TaCoNiPt (F-43m)

TaCoNiPt was modelled from TaCoNiAl (F-43m) by replacing Al by Pt.

The geometry is from r2SCAN (our DFT code, 500 eV cutoff) under symmetry constraints. Single-point runs followed with RPA@r2SCAN (VASP). Values from the hybrid HSE06 (our DFT code) and PBEsol (our DFT code) follow a separate relaxation.

Computing times, on virtual CPUs of a shared AMD EPYC server
Method | k-points | One run
r2SCAN (our DFT code) | 11×11×11 | 26 s on 1 CPU
r2SCAN (GPAW) | 11×11×11 | not given
PBEsol (our DFT code) | 11×11×11 | 24 s on 1 CPU
v2-sregTM (VASP) | 11×11×11 | not given
MS2 (GPAW) | 11×11×11 | not given
HSE06 (our DFT code) | 9×9×9 | 55 s on 4 CPUs
HSE12s (our DFT code) | 9×9×9 | 89 s on 4 CPUs
RPA@r2SCAN (VASP) | n/a | not given
One run is the wall time to compute the 4-atom cell from scratch, at fixed geometry with those k-points, plus any analysis of its bands, orbitals and charges, which differs between methods. The RPA's time for a cell covers about twenty starts of its program, on the primitive cell and several k-meshes, which count as one run.

A machine-learned potential finds that this structure, once disturbed, distorts and gains at least 145 meV per atom. The properties listed below are for a state with no moment on Co or Ni. The RPA's numerical error is about 5 meV per atom in a crystal with a clear gap and 15 in one without, or at times three times that, so it doesn't resolve smaller differences. Its formation energies count from magnetic elements whose own energies can be 0.1 to 0.2 eV per atom off. The Fermi velocity is from interpolated bands, which at times puts it 10 to 20% too low. HSE06 tends to make a metal's bands too wide and its moments too large, so a GGA is often nearer to measurement. The density of states is a broadened average over interpolated bands, and can be 20% or more from the value at the Fermi level itself.

Cubic, F-43m (No. 216), with a = 5.951 Å
Pt 4b (0, 0, 1/2)
Co 4c (1/4, 1/4, 1/4)
Ni 4d (1/4, 1/4, 3/4)
Ta 4a (0, 0, 0)

At 0 K, r2SCAN finds it unstable against strain.

Property | r2SCAN | HSE06 | PBEsol | RPA@r2SCAN
Formation energy (eV/atom) | −0.215 | −0.090 | −0.301 | −0.269
Volume per atom (Å³) | 13.17 | 13.09 | 13.03 | n/a
Density of states at E_F (states/eV per atom) | 0.59 | 0.45 | 0.63 | n/a
Highest phonon at Γ (cm⁻¹) | n/a | 222 | 217 | n/a
Mean Fermi velocity (10⁵ m/s) | 3.2 | 3.8 | 3.1 | n/a

It has no band gap in r2SCAN. It has none in HSE06 or HSE12s either. Local-orbital BLYP in the program SIESTA disagrees on the volume per atom, giving 14.13 Å³.